Crystal record: Nb4CN3 (R-3m)

The starting structure is that of NbN (Fm-3m), with 1/4 of the N replaced by C in one ordered arrangement.

Method
Structure relaxed by PBEsol in the program Quantum ESPRESSO. Relaxed separately: the machine-learned potential PET-OMAD-S.

Computing times, on virtual CPUs of a shared server
Method | k-points | One run
PBEsol (Quantum ESPRESSO) | 13×13×13 | 3.4 min on 8 CPUs
PET-OMAD-S | n/a | under 1 s on 1 CPU
One run is the wall time to compute the 8-atom cell from scratch, at fixed geometry with those k-points, plus any analysis of its bands, orbitals and charges, which differs between methods.

A machine-learned potential finds that this structure, once disturbed, distorts and gains at least 17 meV per atom. The density of states is a broadened average over interpolated bands, and can be 20% or more from the value at the Fermi level itself. The formation energy's elemental references include diamond-cubic C. The k-mesh alone can make changes of about 3% in the density of states, so its trend here is hardly resolved.

Structure
The crystal is trigonal (R-3m). Its primitive cell in extended XYZ format, in Å:
8
Lattice="0 2.6949 1.5559 0 0 -3.1118 -10.1597 -0.8983 1.5559" pbc="T T T"
C -5.08 0.898 1.556
N 0 0 0
N -2.497 1.797 0
N -7.662 0 0
Nb -1.211 0.898 -1.556
Nb -3.857 0 0
Nb -6.302 1.797 0
Nb -8.948 0.898 1.556

Stability
At 0 K, PET-OMAD-S finds it unstable, with imaginary vibration in a supercell of 32 atoms (down to 165i cm⁻¹).

Properties
Property | PBEsol | PET-OMAD-S
Formation energy (eV/atom) | −1.075 | −1.078
Volume per atom (Å³) | 10.65 | 10.70
Bulk modulus (GPa) | n/a | 285
Density of states at E_F (states/eV per atom) | 0.42 | n/a

It has no band gap in PBEsol, and the states at the Fermi level are mainly Nb d.